Crystal record: Rb2LaAgI6 (P-3m1)

Rb2LaAgI6 was derived from Cs2LaAgI6 (P-3m1) by replacing Cs by Rb.

How was it computed?
The geometry is from r2SCAN (500 eV cutoff) under symmetry constraints. Values from the hybrid HSE06 and PBEsol follow a separate relaxation.

Computing times, on virtual CPUs of a shared AMD EPYC server
Method | k-points | One run
r2SCAN | 3×3×4 | 52 s on 1 CPU
PBEsol | 3×3×4 | 27 s on 1 CPU
r2SCAN+D4 | 3×3×4 | 37 s on 1 CPU
DSH | 2×2×2 | 95 s on 1 CPU
HSE06 | 2×2×2 | 44 s on 1 CPU
One run is the wall time to compute the 10-atom cell from scratch, at fixed geometry with those k-points, plus any analysis of its bands, orbitals and charges, which differs between methods. One run of DSH leaves out the run for its permittivity. Semilocal runs correct the energies, forces and stresses of HSE06 for a coarse k-mesh, and a single run's time leaves them out.

A machine-learned potential finds that this structure, once disturbed, distorts and gains at least 16 meV per atom. Spin-orbit coupling is left out of the properties listed below, though the crystal holds I. The formation energy's elemental references include the I2 molecule. The HSE06 k-mesh is coarse, which can put its gap about 0.05 eV off.

Where are the atoms?
The crystal is trigonal (P-3m1). Its primitive cell in fractional coordinates:
a, b, c = 8.49, 8.49, 7.217 Å; α, β, γ = 90°, 90°, 120°
Ag 0 0 0
I 0.1726 0.8274 0.7593
I 0.8274 0.1726 0.2407
I 0.1726 0.3451 0.7593
I 0.8274 0.6549 0.2407
I 0.6549 0.8274 0.7593
I 0.3451 0.1726 0.2407
Rb 0.3333 0.6667 0.2271
Rb 0.6667 0.3333 0.7729
La 0 0 0.5

What is known of its stability?
At 0 K, r2SCAN finds it unstable, with imaginary vibration at the zone centre (down to 25i cm⁻¹).

What does the calculation predict?
Method | Band gap (eV) | Formation energy (eV/atom) | Volume per atom (Å³) | Harmonic-mean electron mass (m_e)
r2SCAN | 2.86 | −1.583 | 45.05 | 1.035
HSE06 | 3.54 | −1.489 | 46.01 | 0.594
PBEsol | 2.25 | −1.409 | 42.14 | 0.607

In r2SCAN the valence edge is mainly I p. The hybrid DSH in a DFT program disagrees on the band gap, giving 4.66 eV.